Relaxed structures: Sr3ReH7

In Sr3ReH7, every Sr atom was replaced by Mg or Ba. Each began in the structure of Sr3ReH7, and the atoms and the lattice relaxed within its symmetry.

Ba3ReH7 (P63/mmc), held on the lattice of Sr3ReH7, relaxed in PBEsol (GPAW):
{"group": "P6_3/mmc", "cell": {"a": 5.436, "c": 12.904}, "sites": [["Ba", "2b", 0, 0, 0.25], ["Ba", "4f", "1/3", "2/3", 0.0639], ["H", "2c", "1/3", "2/3", 0.25], ["H", "12k", 0.1512, 0.3024, 0.5837], ["Re", "2a", 0, 0, 0]]}
